Relaxed structures: ZnSiO3

Biaxial strain was applied to ZnSiO3 in the (010) plane. Positive strain is tensile. Indices refer to the conventional cell of the ordered crystal (Imm2). The atoms and the rest of the lattice relaxed, so that the only stress is the imposed one.

ZnSiO3 (Imm2), -2% biaxial strain in the (010) plane, relaxed in PBEsol (VASP):
{"group": "Imm2", "cell": {"a": 2.696, "b": 11.006, "c": 5.75}, "sites": [["O", "2a", 0, 0, 0.3546], ["O", "2a", 0, 0, 0.9614], ["O", "4d", 0, 0.3344, 0.6615], ["O", "4d", 0, 0.3927, 0.1549], ["Si", "2a", 0, 0, 0.6584], ["Si", "2b", 0, 0.5, 0.6575], ["Zn", "4d", 0, 0.2452, 0.3677]]}

ZnSiO3 (Imm2), -1% biaxial strain in the (010) plane, relaxed in PBEsol (VASP):
{"group": "Imm2", "cell": {"a": 2.724, "b": 10.934, "c": 5.809}, "sites": [["O", "2a", 0, 0, 0.0384], ["O", "2a", 0, 0, 0.6453], ["O", "4d", 0, 0.3339, 0.3385], ["O", "4d", 0, 0.3925, 0.8449], ["Si", "2a", 0, 0, 0.3413], ["Si", "2b", 0, 0.5, 0.3426], ["Zn", "4d", 0, 0.2448, 0.6327]]}

ZnSiO3 (Imm2), +1% biaxial strain in the (010) plane, relaxed in PBEsol (VASP):
{"group": "Imm2", "cell": {"a": 2.779, "b": 10.792, "c": 5.926}, "sites": [["O", "2a", 0, 0, 0.3551], ["O", "2a", 0, 0, 0.962], ["O", "4d", 0, 0.333, 0.6613], ["O", "4d", 0, 0.392, 0.1556], ["Si", "2a", 0, 0, 0.6595], ["Si", "2b", 0, 0.5, 0.6571], ["Zn", "4d", 0, 0.244, 0.3663]]}

ZnSiO3 (Imm2), +2% biaxial strain in the (010) plane, relaxed in PBEsol (VASP):
{"group": "Imm2", "cell": {"a": 2.806, "b": 10.722, "c": 5.985}, "sites": [["O", "2a", 0, 0, 0.3554], ["O", "2a", 0, 0, 0.9621], ["O", "4d", 0, 0.3327, 0.6611], ["O", "4d", 0, 0.3917, 0.156], ["Si", "2a", 0, 0, 0.6601], ["Si", "2b", 0, 0.5, 0.6568], ["Zn", "4d", 0, 0.2435, 0.3657]]}

ZnSiO3 (Imm2), +2% biaxial strain in the (010) plane, other dimensions held, relaxed in PBEsol (VASP):
{"group": "Imm2", "cell": {"a": 2.806, "b": 10.864, "c": 5.985}, "sites": [["O", "2a", 0, 0, 0.3556], ["O", "2a", 0, 0, 0.9634], ["O", "4d", 0, 0.333, 0.661], ["O", "4d", 0, 0.3928, 0.1571], ["Si", "2a", 0, 0, 0.6607], ["Si", "2b", 0, 0.5, 0.6578], ["Zn", "4d", 0, 0.2448, 0.3631]]}
